Relaxed structures: Sr2ZrHfO6

The crystal structure of Sr2ZrHfO6 was changed from Amm2 to Cm, P4mm or I4/m. The composition was held, and the atoms and the lattice relaxed within each structure's symmetry.

Sr2ZrHfO6 (P4mm), unstable to distortion according to a learned potential, relaxed in PBEsol (VASP):
{"group": "P4mm", "cell": {"a": 4.106, "c": 8.291}, "sites": [["Hf", "1a", 0, 0, 0.246], ["O", "1a", 0, 0, 0.4873], ["O", "1a", 0, 0, 0.9909], ["O", "2c", 0, 0.5, 0.2291], ["O", "2c", 0, 0.5, 0.7266], ["Sr", "1b", 0.5, 0.5, 0.0171], ["Sr", "1b", 0.5, 0.5, 0.5132], ["Zr", "1a", 0, 0, 0.7462]]}
